Relaxed structures: Cd2InGa3O8

One point defect at a time was put into Cd2InGa3O8: Ga-on-Cd antisite; Cd-on-Ga antisite; In interstitial. The perfect cell has 28 atoms. Its lattice was held, and the atoms relaxed.

A neutral Ga-on-Cd antisite in Cd2InGa3O8 (R-3m), 28-atom cell, relaxed in PBE:
28
Lattice="0 4.3894 4.3894 4.3894 -4.3894 0 4.5821 8.9714 -4.5821" pbc="T T T"
O 8.102 5.641 -3.712
O 5.641 8.102 -3.712
In 7.855 3.466 -3.466
Cd 6.74 6.74 -2.351
O 5.827 10.217 -1.438
O 5.715 1.326 -1.326
O 3.223 7.613 -1.28
O 8.102 8.102 -1.251
O 3.434 3.434 -1.183
Ga 5.601 3.359 -1.212
Ga 3.359 5.601 -1.212
O 5.371 5.371 -0.982
Cd 4.559 8.949 -0.17
Cd 4.435 0.046 -0.046
In 3.346 3.346 1.043
O 5.573 3.434 0.956
O 3.434 5.573 0.956
Ga 5.601 5.601 1.03
Ga 1.135 1.135 1.084
O 5.669 7.613 1.166
O 3.223 10.059 1.166
O 3.136 1.194 1.254
O 1.194 3.136 1.254
Ga 2.268 6.657 2.122
O 3.136 3.136 3.195
O 1.141 5.53 3.248
Ga 3.305 1.135 3.255
Ga 1.135 3.305 3.255

A neutral Cd-on-Ga antisite in Cd2InGa3O8 (R-3m), 28-atom cell, spin-polarized, relaxed in PBE:
{"group": "C2/m", "cell": {"a": 10.752, "b": 6.208, "c": 11.067, "beta": 108.9}, "sites": [["Cd", "2d", 0, 0.5, 0.5], ["Cd", "4i", 0.0612, 0.5, 0.1868], ["Cd", "4i", 0.0653, 0, 0.6933], ["Ga", "2a", 0, 0, 0], ["Ga", "4e", 0.25, 0.25, 0], ["Ga", "4f", 0.25, 0.25, 0.5], ["In", "4i", 0.2424, 0, 0.2476], ["O", "4i", 0.1348, 0, 0.9016], ["O", "4i", 0.1428, 0.5, 0.3963], ["O", "4i", 0.1454, 0, 0.3939], ["O", "4i", 0.1515, 0.5, 0.8922], ["O", "8j", 0.1257, 0.2226, 0.1038], ["O", "8j", 0.1466, 0.2642, 0.6174]]}

A neutral In interstitial in Cd2InGa3O8 (R-3m), 28-atom cell, relaxed in PBE:
29
Lattice="0 4.3894 4.3894 4.3894 -4.3894 0 4.5821 8.9714 -4.5821" pbc="T T T"
O 8.228 5.542 -3.698
O 5.823 8.068 -3.715
In 8.034 3.342 -3.439
In 5.962 5.702 -3.422
O 5.935 10.055 -1.578
O 5.842 1.271 -1.267
O 3.443 7.56 -1.262
O 8.173 7.907 -1.258
Ga 5.711 3.271 -1.176
Ga 3.455 5.485 -1.177
Cd 5.812 7.756 -1.192
O 3.741 3.528 -1.138
Cd 8.071 5.473 -1.078
O 5.728 5.421 -0.984
Cd 4.541 -0.068 -0.079
O 5.641 3.484 0.818
O 3.716 5.436 0.805
Ga 1.293 1.079 0.972
In 3.5 3.278 1.019
Ga 5.697 5.489 1.085
O 3.301 1.13 1.21
O 1.341 3.068 1.217
O 5.824 7.523 1.159
O 3.285 9.929 1.198
Cd 2.449 6.62 2.091
Ga 3.526 1.04 3.184
O 3.238 3.017 3.175
Ga 1.271 3.317 3.194
O 1.124 5.315 3.312
